Relaxed structures: Sr2Zn4AlGaGe2

In Sr2Zn4AlGaGe2, every Al atom was replaced by In or Sn. Each began in the structure of Sr2Zn4AlGaGe2, and the atoms and the lattice relaxed within its symmetry.

Sr2Zn4AlGaGe2 (Amm2), relaxed in PBEsol (our DFT code):
{"group": "Amm2", "cell": {"a": 6.027, "b": 6.031, "c": 10.829}, "sites": [["Al", "2a", 0, 0, 0.3794], ["Ga", "2b", 0.5, 0, 0.8817], ["Ge", "2a", 0, 0, 0.6135], ["Ge", "2b", 0.5, 0, 0.1151], ["Sr", "2a", 0, 0, 0.0025], ["Sr", "2b", 0.5, 0, 0.5012], ["Zn", "8f", 0.2513, 0.247, 0.75]]}

Sr2Zn4AlGaGe2 (Amm2), relaxed in r2SCAN+SOC (our DFT code):
{"group": "Amm2", "cell": {"a": 6.084, "b": 6.091, "c": 10.893}, "sites": [["Al", "2a", 0, 0, 0.3794], ["Ga", "2b", 0.5, 0, 0.8809], ["Ge", "2a", 0, 0, 0.6134], ["Ge", "2b", 0.5, 0, 0.1148], ["Sr", "2a", 0, 0, 0.0025], ["Sr", "2b", 0.5, 0, 0.5014], ["Zn", "8f", 0.2509, 0.2477, 0.7502]]}

Sr2Zn4AlGaGe2 (Amm2), relaxed in OFR2 (VASP):
{"group": "Amm2", "cell": {"a": 6.04, "b": 6.045, "c": 10.814}, "sites": [["Al", "2a", 0, 0, 0.379], ["Ga", "2b", 0.5, 0, 0.8811], ["Ge", "2a", 0, 0, 0.6134], ["Ge", "2b", 0.5, 0, 0.115], ["Sr", "2a", 0, 0, 0.0024], ["Sr", "2b", 0.5, 0, 0.5012], ["Zn", "8f", 0.2511, 0.2471, 0.7503]]}

Sr2Zn4AlGaGe2 (Amm2), relaxed in vdW-DF-C09 (SIESTA):
{"group": "Amm2", "cell": {"a": 6.028, "b": 6.027, "c": 10.894}, "sites": [["Al", "2a", 0, 0, 0.6202], ["Ga", "2b", 0.5, 0, 0.1179], ["Ge", "2a", 0, 0, 0.3872], ["Ge", "2b", 0.5, 0, 0.8852], ["Sr", "2a", 0, 0, 0.9987], ["Sr", "2b", 0.5, 0, 0.4994], ["Zn", "8f", 0.2512, 0.2473, 0.2496]]}

Sr2Zn4InGaGe2 (Amm2), relaxed in PBEsol (our DFT code):
{"group": "Amm2", "cell": {"a": 6.1, "b": 6.087, "c": 11.025}, "sites": [["Ga", "2b", 0.5, 0, 0.1137], ["Ge", "2a", 0, 0, 0.3808], ["Ge", "2b", 0.5, 0, 0.885], ["In", "2a", 0, 0, 0.625], ["Sr", "2a", 0, 0, 0.991], ["Sr", "2b", 0.5, 0, 0.5001], ["Zn", "8f", 0.2653, 0.2362, 0.2528]]}

Sr2Zn4InGaGe2 (Amm2), relaxed in r2SCAN+SOC (our DFT code):
{"group": "Amm2", "cell": {"a": 6.158, "b": 6.145, "c": 11.099}, "sites": [["Ga", "2b", 0.5, 0, 0.1145], ["Ge", "2a", 0, 0, 0.3804], ["Ge", "2b", 0.5, 0, 0.8853], ["In", "2a", 0, 0, 0.6249], ["Sr", "2a", 0, 0, 0.9912], ["Sr", "2b", 0.5, 0, 0.5004], ["Zn", "8f", 0.265, 0.2365, 0.2525]]}

Sr2Zn4InGaGe2 (Amm2), relaxed in HSE06 (our DFT code):
{"group": "Amm2", "cell": {"a": 6.198, "b": 6.181, "c": 11.202}, "sites": [["Ga", "2b", 0.5, 0, 0.1142], ["Ge", "2a", 0, 0, 0.3807], ["Ge", "2b", 0.5, 0, 0.887], ["In", "2a", 0, 0, 0.6218], ["Sr", "2a", 0, 0, 0.9914], ["Sr", "2b", 0.5, 0, 0.4995], ["Zn", "8f", 0.2634, 0.2394, 0.2531]]}

Sr2Zn4InGaGe2 (Amm2), relaxed in vdW-DF-C09 (SIESTA):
{"group": "Amm2", "cell": {"a": 6.1, "b": 6.095, "c": 11.079}, "sites": [["Ga", "2b", 0.5, 0, 0.8883], ["Ge", "2a", 0, 0, 0.6184], ["Ge", "2b", 0.5, 0, 0.1161], ["In", "2a", 0, 0, 0.3748], ["Sr", "2a", 0, 0, 0.0067], ["Sr", "2b", 0.5, 0, 0.498], ["Zn", "8f", 0.2663, 0.2342, 0.7477]]}

Sr2Zn4GaSnGe2 (Amm2), relaxed in PBEsol (our DFT code):
{"group": "Amm2", "cell": {"a": 6.201, "b": 6.182, "c": 10.767}, "sites": [["Ga", "2b", 0.5, 0, 0.1141], ["Ge", "2a", 0, 0, 0.3767], ["Ge", "2b", 0.5, 0, 0.8838], ["Sn", "2a", 0, 0, 0.6268], ["Sr", "2a", 0, 0, 0.9915], ["Sr", "2b", 0.5, 0, 0.5035], ["Zn", "8f", 0.2692, 0.2349, 0.2526]]}

Sr2Zn4GaSnGe2 (Amm2), relaxed in r2SCAN+SOC (our DFT code):
{"group": "Amm2", "cell": {"a": 6.246, "b": 6.236, "c": 10.865}, "sites": [["Ga", "2b", 0.5, 0, 0.1147], ["Ge", "2a", 0, 0, 0.377], ["Ge", "2b", 0.5, 0, 0.8847], ["Sn", "2a", 0, 0, 0.6263], ["Sr", "2a", 0, 0, 0.9919], ["Sr", "2b", 0.5, 0, 0.5035], ["Zn", "8f", 0.2691, 0.2352, 0.2522]]}

Sr2Zn4GaSnGe2 (Amm2), relaxed in OFR2 (VASP):
{"group": "Amm2", "cell": {"a": 6.2, "b": 6.188, "c": 10.78}, "sites": [["Ga", "2b", 0.5, 0, 0.8859], ["Ge", "2a", 0, 0, 0.6227], ["Ge", "2b", 0.5, 0, 0.1161], ["Sn", "2a", 0, 0, 0.373], ["Sr", "2a", 0, 0, 0.0083], ["Sr", "2b", 0.5, 0, 0.4962], ["Zn", "8f", 0.2692, 0.2342, 0.7478]]}

Sr2Zn4GaSnGe2 (Amm2), relaxed in HSE06 (our DFT code):
{"group": "Amm2", "cell": {"a": 6.279, "b": 6.262, "c": 10.982}, "sites": [["Ga", "2b", 0.5, 0, 0.1145], ["Ge", "2a", 0, 0, 0.3777], ["Ge", "2b", 0.5, 0, 0.886], ["Sn", "2a", 0, 0, 0.6236], ["Sr", "2a", 0, 0, 0.9924], ["Sr", "2b", 0.5, 0, 0.5031], ["Zn", "8f", 0.2675, 0.2378, 0.2524]]}

Sr2Zn4GaSnGe2 (Amm2), relaxed in vdW-DF-C09 (SIESTA):
{"group": "Amm2", "cell": {"a": 6.203, "b": 6.178, "c": 10.85}, "sites": [["Ga", "2b", 0.5, 0, 0.111], ["Ge", "2a", 0, 0, 0.3785], ["Ge", "2b", 0.5, 0, 0.8823], ["Sn", "2a", 0, 0, 0.6286], ["Sr", "2a", 0, 0, 0.9927], ["Sr", "2b", 0.5, 0, 0.5052], ["Zn", "8f", 0.2711, 0.2312, 0.2521]]}

Sr2Zn4InGaGe2 (Amm2), held on the lattice of Sr2Zn4AlGaGe2, relaxed in r2SCAN (our DFT code):
{"group": "Amm2", "cell": {"a": 6.087, "b": 6.091, "c": 10.891}, "sites": [["Ga", "2b", 0.5, 0, 0.8863], ["Ge", "2a", 0, 0, 0.6196], ["Ge", "2b", 0.5, 0, 0.1151], ["In", "2a", 0, 0, 0.375], ["Sr", "2a", 0, 0, 0.0079], ["Sr", "2b", 0.5, 0, 0.4992], ["Zn", "8f", 0.2651, 0.2361, 0.7475]]}

Sr2Zn4InGaGe2 (Amm2), held on the lattice of Sr2Zn4AlGaGe2, relaxed in PBEsol (our DFT code):
{"group": "Amm2", "cell": {"a": 6.027, "b": 6.031, "c": 10.829}, "sites": [["Ga", "2b", 0.5, 0, 0.887], ["Ge", "2a", 0, 0, 0.619], ["Ge", "2b", 0.5, 0, 0.1155], ["In", "2a", 0, 0, 0.3749], ["Sr", "2a", 0, 0, 0.0084], ["Sr", "2b", 0.5, 0, 0.4996], ["Zn", "8f", 0.2653, 0.2358, 0.7472]]}

Sr2Zn4InGaGe2 (Amm2), held on the lattice of Sr2Zn4AlGaGe2, relaxed in r2SCAN+SOC (our DFT code):
{"group": "Amm2", "cell": {"a": 6.084, "b": 6.091, "c": 10.893}, "sites": [["Ga", "2b", 0.5, 0, 0.8862], ["Ge", "2a", 0, 0, 0.6195], ["Ge", "2b", 0.5, 0, 0.1151], ["In", "2a", 0, 0, 0.375], ["Sr", "2a", 0, 0, 0.0081], ["Sr", "2b", 0.5, 0, 0.4992], ["Zn", "8f", 0.2651, 0.2362, 0.7475]]}

Sr2Zn4InGaGe2 (Amm2), held on the lattice of Sr2Zn4AlGaGe2, relaxed in HSE06 (our DFT code):
{"group": "Amm2", "cell": {"a": 6.124, "b": 6.125, "c": 10.998}, "sites": [["Ga", "2b", 0.5, 0, 0.8864], ["Ge", "2a", 0, 0, 0.6193], ["Ge", "2b", 0.5, 0, 0.1135], ["In", "2a", 0, 0, 0.378], ["Sr", "2a", 0, 0, 0.008], ["Sr", "2b", 0.5, 0, 0.5002], ["Zn", "8f", 0.2636, 0.239, 0.747]]}

Sr2Zn4InGaGe2 (Amm2), held on the lattice of Sr2Zn4AlGaGe2, relaxed in vdW-DF-C09 (SIESTA):
{"group": "Amm2", "cell": {"a": 6.029, "b": 6.026, "c": 10.898}, "sites": [["Ga", "2b", 0.5, 0, 0.1118], ["Ge", "2a", 0, 0, 0.3813], ["Ge", "2b", 0.5, 0, 0.8845], ["In", "2a", 0, 0, 0.6242], ["Sr", "2a", 0, 0, 0.9939], ["Sr", "2b", 0.5, 0, 0.5016], ["Zn", "8f", 0.2656, 0.2356, 0.2524]]}
